Relaxed structures from a DFT study of B on Sn's site in SnO2 (P42/mnm)

They can include metastable forms and reference structures, such as a clean host or a free molecule. Learned potentials proposed many of the starting structures, and made any amorphous part.

A periodic cell (BO48Sn23, charge +3), relaxed in DD-RSH-CAM:
72
Lattice="9.5187 0 0 0 9.5187 0 0 0 9.6027" pbc="T T T"
Sn 4.762 0.009 0.019
Sn 9.514 4.782 0.019
O 1.431 6.274 0.016
O 6.273 6.303 0.02
O 3.279 8.083 0.043
O 6.289 1.444 0.061
O 8.065 3.282 0.07
O 8.344 8.079 0.272
O 9.155 9.106 0.631
O 3.807 0.935 1.594
Sn 2.34 2.362 1.587
Sn 6.962 2.564 1.618
O 0.908 3.82 1.595
O 5.584 3.937 1.603
O 3.835 5.681 1.608
O 8.563 5.657 1.637
Sn 2.416 7.084 1.595
O 5.676 8.608 1.624
O 0.621 8.7 1.556
Sn 7.095 7.111 1.692
Sn 4.737 0.011 3.208
O 1.364 1.423 3.151
O 6.263 1.449 3.167
O 8.077 3.236 3.177
O 3.251 3.283 3.189
Sn 4.692 4.769 3.247
Sn 9.517 4.761 3.214
O 1.417 6.285 3.192
O 3.194 8.118 3.183
O 8.037 8.12 3.236
O 6.183 6.221 3.252
Sn 0.048 9.433 3.387
O 3.843 0.945 4.8
O 8.586 0.911 4.828
Sn 2.364 2.393 4.794
Sn 7.128 2.389 4.826
O 5.657 3.822 4.802
O 0.914 3.865 4.805
O 3.808 5.675 4.826
O 8.581 5.688 4.813
Sn 2.393 7.127 4.839
Sn 7.112 7.145 4.829
O 5.659 8.612 4.812
O 0.932 8.566 4.906
Sn 4.764 0.02 6.42
Sn 9.487 0.011 6.428
O 1.444 1.478 6.365
O 3.293 3.309 6.397
O 8.07 3.287 6.434
Sn 4.748 4.736 6.422
Sn 9.515 4.782 6.421
O 6.185 6.203 6.391
O 3.297 8.082 6.434
O 8.044 8.068 6.444
O 6.288 1.436 6.459
O 1.426 6.287 6.461
O 3.856 0.934 8.021
Sn 2.371 2.394 7.962
O 0.897 3.856 8.02
O 3.832 5.71 8.014
O 8.574 5.709 8.036
Sn 7.079 7.092 7.954
Sn 2.373 7.202 8.036
O 5.725 8.616 8.044
O 8.821 0.926 8.135
Sn 7.181 2.39 8.05
O 5.684 3.852 8.051
O 0.957 8.848 8.091
B 0.438 0.414 8.872
O 1.325 1.337 9.461
O 3.233 3.266 9.599
Sn 4.694 4.788 9.583

A periodic cell (BO48Sn23, charge +2, net moment 1 μB), relaxed in DD-RSH-CAM:
72
Lattice="9.5187 0 0 0 9.5187 0 0 0 9.6027" pbc="T T T"
Sn 4.755 0.002 0.023
O 3.205 3.245 0.008
Sn 0.014 4.79 0.019
O 1.444 6.261 0.029
O 6.27 6.306 0.016
O 3.318 8.064 0.037
O 6.288 1.444 0.051
O 8.068 3.291 0.065
O 8.175 8.278 0.124
O 8.836 9.333 0.429
O 3.816 0.925 1.608
Sn 2.315 2.33 1.597
Sn 6.958 2.572 1.605
O 0.898 3.822 1.598
O 5.575 3.945 1.596
O 3.809 5.71 1.618
O 8.587 5.709 1.621
O 5.691 8.61 1.621
Sn 7.074 7.101 1.696
Sn 2.371 7.172 1.664
O 1.019 8.587 1.779
O 6.267 1.448 3.15
O 1.374 1.471 3.187
O 3.254 3.287 3.183
O 8.073 3.266 3.158
Sn 0.022 4.77 3.22
Sn 4.67 4.776 3.247
O 8.038 8.091 3.206
Sn 4.753 9.515 3.225
O 1.497 6.185 3.273
O 6.173 6.208 3.256
O 3.35 8.029 3.287
Sn 0.164 9.333 3.312
O 8.618 0.87 4.744
O 3.862 0.954 4.808
Sn 2.371 2.397 4.797
Sn 7.159 2.366 4.8
O 5.663 3.797 4.791
O 0.905 3.851 4.827
O 8.584 5.689 4.809
Sn 7.122 7.146 4.817
O 5.694 8.627 4.835
O 3.826 5.638 4.871
Sn 2.426 7.101 4.878
O 0.963 8.532 4.926
Sn 4.765 0.027 6.427
Sn 9.493 0.01 6.375
O 6.293 1.439 6.442
O 1.46 1.457 6.356
O 3.29 3.288 6.419
O 8.06 3.307 6.411
Sn 4.762 4.701 6.432
Sn 9.514 4.789 6.421
O 6.192 6.188 6.38
O 8.045 8.06 6.428
O 1.428 6.281 6.493
O 3.299 8.085 6.475
Sn 7.066 7.089 7.932
O 3.848 0.935 8.031
O 8.793 1.006 8.008
Sn 2.333 2.366 7.974
Sn 7.185 2.395 8.032
O 0.883 3.849 8.016
O 3.829 5.699 8.009
O 8.572 5.72 8.042
O 5.735 8.628 8.039
O 5.679 3.847 8.073
Sn 2.349 7.216 8.074
O 0.86 8.841 8.107
B 0.303 0.409 8.889
O 1.237 1.343 9.455
Sn 4.649 4.802 9.598

A periodic cell (BO48Sn23, charge +1), relaxed in DD-RSH-CAM:
72
Lattice="9.5187 0 0 0 9.5187 0 0 0 9.6027" pbc="T T T"
O 3.249 3.248 0.002
Sn 4.733 4.729 0.007
O 1.355 1.358 0.177
B 0.514 0.515 0.878
O 8.867 0.964 1.523
Sn 7.145 7.145 1.527
O 0.967 8.868 1.522
O 3.84 0.929 1.597
Sn 7.171 2.383 1.556
O 0.934 3.842 1.598
O 5.651 3.794 1.591
O 3.794 5.648 1.591
O 8.589 5.65 1.589
Sn 2.384 7.17 1.557
O 5.651 8.589 1.592
Sn 2.422 2.42 1.671
O 6.291 1.411 3.144
O 1.412 6.292 3.145
O 1.459 1.46 3.247
O 3.316 3.314 3.242
O 8.073 3.27 3.17
Sn 4.779 4.774 3.178
Sn 9.513 4.764 3.184
O 6.227 6.228 3.169
O 3.271 8.069 3.171
O 8.064 8.062 3.172
Sn 4.763 9.513 3.184
Sn 9.496 9.495 3.252
O 3.838 0.914 4.793
O 8.582 0.916 4.794
Sn 2.374 2.372 4.82
Sn 7.123 2.376 4.772
O 0.917 3.839 4.794
O 5.682 3.839 4.781
O 3.837 5.68 4.778
O 8.592 5.67 4.786
Sn 2.376 7.124 4.774
Sn 7.128 7.126 4.781
O 0.917 8.584 4.798
O 5.673 8.592 4.786
O 1.419 1.421 6.45
O 6.19 1.469 6.383
O 3.278 3.278 6.404
O 8.048 3.278 6.385
Sn 4.748 4.748 6.369
Sn 9.511 4.741 6.389
O 1.466 6.191 6.384
O 6.21 6.212 6.392
O 3.282 8.046 6.385
O 8.056 8.053 6.407
Sn 4.742 9.513 6.388
Sn 9.484 9.49 6.353
O 8.581 0.986 7.923
O 1.001 8.585 7.912
O 3.786 0.906 8.017
Sn 2.362 2.361 8.008
Sn 7.057 2.437 7.978
O 0.911 3.789 8.017
O 5.616 3.822 7.982
O 3.823 5.611 7.983
O 8.6 5.638 7.974
Sn 2.442 7.051 7.977
Sn 7.11 7.111 8.026
O 5.639 8.602 7.972
O 6.242 1.447 9.584
O 8.044 3.303 9.568
Sn 9.509 4.766 9.596
O 6.145 6.147 9.59
O 1.446 6.245 9.584
O 3.306 8.04 9.568
O 7.984 7.982 9.554
Sn 4.769 9.509 9.596

A periodic cell (BO48Sn23, charge -1), relaxed in DD-RSH-CAM:
72
Lattice="9.5187 0 0 0 9.5187 0 0 0 9.6027" pbc="T T T"
B 9.395 1.177 -0.001
O 1.23 1.538 0
O 6.165 1.496 0
O 3.243 3.241 0
O 7.989 3.421 0
Sn 4.702 4.746 0
Sn 9.509 4.826 0
O 6.138 6.144 0
O 1.49 6.189 0
O 3.335 8.018 0
O 7.947 7.971 0
Sn 4.738 9.506 0
O 8.754 1.114 1.248
O 3.786 0.919 1.596
Sn 2.338 2.376 1.622
Sn 7.129 2.407 1.574
O 0.902 3.837 1.593
O 5.636 3.808 1.609
O 3.802 5.642 1.616
O 8.595 5.669 1.631
Sn 7.128 7.144 1.563
Sn 2.362 7.156 1.611
O 5.646 8.616 1.605
O 1.023 8.56 1.742
O 6.273 1.419 3.17
O 1.425 1.481 3.21
O 3.289 3.289 3.208
O 8.069 3.268 3.193
Sn 0.002 4.76 3.204
Sn 4.769 4.753 3.202
O 1.499 6.152 3.229
O 6.227 6.227 3.197
O 3.372 8.002 3.234
O 8.027 8.109 3.183
Sn 0.078 9.435 3.161
Sn 4.75 9.507 3.198
O 3.847 0.932 4.801
O 8.65 0.873 4.801
Sn 7.179 2.329 4.802
Sn 2.368 2.384 4.802
O 0.888 3.815 4.802
O 5.698 3.798 4.802
O 3.867 5.64 4.802
O 8.589 5.687 4.802
Sn 2.402 7.107 4.802
Sn 7.145 7.169 4.802
O 0.954 8.562 4.802
O 5.7 8.63 4.802
O 6.273 1.418 6.433
O 1.425 1.482 6.393
O 3.289 3.289 6.396
O 8.07 3.268 6.411
Sn 0.002 4.76 6.4
Sn 4.768 4.753 6.402
O 1.499 6.152 6.375
O 6.227 6.227 6.406
O 3.372 8.002 6.369
O 8.027 8.109 6.421
Sn 0.077 9.435 6.443
Sn 4.75 9.507 6.406
O 1.022 8.56 7.862
O 3.786 0.919 8.006
Sn 2.338 2.376 7.981
Sn 7.128 2.407 8.029
O 0.903 3.837 8.011
O 5.635 3.808 7.994
O 3.802 5.643 7.987
O 8.595 5.669 7.972
Sn 7.128 7.144 8.041
Sn 2.362 7.156 7.993
O 5.646 8.616 7.998
O 8.754 1.113 8.353

A periodic cell (BO48Sn23, net moment 1 μB), relaxed in DD-RSH-CAM:
72
Lattice="9.5187 0 0 0 9.5187 0 0 0 9.6027" pbc="T T T"
B 9.405 1.167 -0.001
O 6.175 1.492 -0.001
O 3.239 3.239 -0.001
Sn 0.008 4.804 -0.001
Sn 4.702 4.756 -0.001
O 1.491 6.184 -0.001
O 6.196 6.198 0
O 3.34 8.023 0
O 7.996 8.088 0
Sn 4.729 9.515 -0.001
O 8.755 1.104 1.245
O 3.799 0.911 1.597
Sn 2.336 2.372 1.62
Sn 7.13 2.413 1.572
O 0.892 3.838 1.596
O 5.646 3.834 1.598
O 3.827 5.659 1.61
O 8.6 5.718 1.606
Sn 7.079 7.087 1.636
Sn 2.355 7.163 1.608
O 5.698 8.61 1.581
O 0.968 8.528 1.718
O 6.28 1.421 3.162
O 1.43 1.467 3.203
O 3.278 3.279 3.202
O 8.065 3.288 3.186
Sn 4.742 4.729 3.208
Sn 0.009 4.766 3.205
O 1.502 6.155 3.225
O 6.208 6.198 3.231
O 3.368 8.018 3.222
O 8.012 8.094 3.173
Sn 0.08 9.432 3.158
Sn 4.762 9.513 3.196
O 3.855 0.931 4.8
O 8.646 0.868 4.801
Sn 7.184 2.333 4.8
Sn 2.362 2.37 4.801
O 0.889 3.814 4.801
O 5.683 3.78 4.801
O 3.853 5.635 4.8
O 8.593 5.696 4.8
Sn 2.405 7.112 4.801
Sn 7.148 7.168 4.801
O 0.949 8.553 4.803
O 5.7 8.62 4.801
O 6.28 1.42 6.438
O 1.43 1.469 6.398
O 3.278 3.279 6.399
O 8.065 3.288 6.415
Sn 4.742 4.729 6.393
Sn 0.009 4.766 6.397
O 1.502 6.156 6.378
O 6.207 6.199 6.37
O 3.371 8.015 6.38
O 8.012 8.094 6.43
Sn 0.077 9.435 6.449
Sn 4.762 9.513 6.405
O 0.974 8.533 7.886
O 3.799 0.91 8.003
Sn 2.337 2.372 7.981
Sn 7.13 2.413 8.028
O 0.893 3.839 8.006
O 5.645 3.833 8.004
O 3.828 5.66 7.992
O 8.599 5.718 7.995
Sn 7.078 7.087 7.966
Sn 2.356 7.163 7.994
O 5.698 8.61 8.021
O 8.754 1.101 8.349
O 1.24 1.53 9.601
O 7.994 3.424 9.601

A periodic cell (BO48Sn23, charge +1), relaxed in DD-RSH-CAM:
72
Lattice="9.5187 0 0 0 9.5187 0 0 0 9.6027" pbc="T T T"
O 6.125 1.503 0.031
O 3.275 3.232 0.005
O 8.031 3.32 0.042
Sn 9.515 4.753 0.018
O 1.488 6.2 0.036
O 6.315 6.268 0.003
O 3.327 8.005 0.019
Sn 4.74 9.508 0.014
B 8.835 0.117 0.084
O 1.356 1.396 0.113
O 8.183 8.284 0.078
O 0.81 0.087 0.343
O 8.432 0.784 1.465
O 3.813 0.898 1.623
Sn 2.389 2.38 1.641
Sn 7.113 2.358 1.62
O 0.929 3.836 1.616
O 5.705 3.82 1.621
O 3.943 5.575 1.589
O 8.615 5.707 1.609
Sn 2.557 6.96 1.562
Sn 7.183 7.198 1.603
O 5.683 8.603 1.614
O 1.456 6.247 3.13
O 3.263 8.051 3.129
O 1.396 1.43 3.18
O 6.227 1.448 3.248
O 8.089 3.23 3.218
O 3.312 3.263 3.231
Sn 4.823 4.723 3.233
Sn 9.509 4.748 3.203
O 6.266 6.227 3.196
O 8.115 8.085 3.197
Sn 4.756 9.516 3.21
Sn 9.36 0.151 3.268
O 0.895 8.631 4.718
O 3.813 0.889 4.814
Sn 2.373 2.363 4.824
O 0.908 3.802 4.787
O 5.71 3.843 4.841
O 3.867 5.674 4.763
O 8.608 5.664 4.812
Sn 7.136 7.12 4.821
Sn 2.355 7.15 4.774
O 5.69 8.593 4.785
O 8.573 0.937 4.915
Sn 7.129 2.384 4.864
O 1.549 6.089 6.332
O 1.413 1.471 6.432
O 3.307 3.283 6.41
Sn 0.026 4.733 6.415
Sn 4.754 4.788 6.414
O 6.241 6.228 6.436
O 3.375 7.986 6.35
O 8.023 8.105 6.394
Sn 4.772 9.48 6.41
O 6.233 1.432 6.455
O 8.095 3.247 6.473
Sn 0.048 9.454 6.484
O 0.958 8.366 7.741
O 3.791 0.86 8.007
Sn 2.385 2.349 7.996
O 0.922 3.803 8.044
O 5.705 3.819 7.995
O 3.862 5.651 8.044
O 8.651 5.713 8.016
Sn 2.388 7.106 7.965
Sn 7.218 7.203 8.022
O 5.705 8.608 8.036
Sn 7.167 2.32 8.07
O 8.556 0.789 8.39
Sn 4.848 4.705 9.583
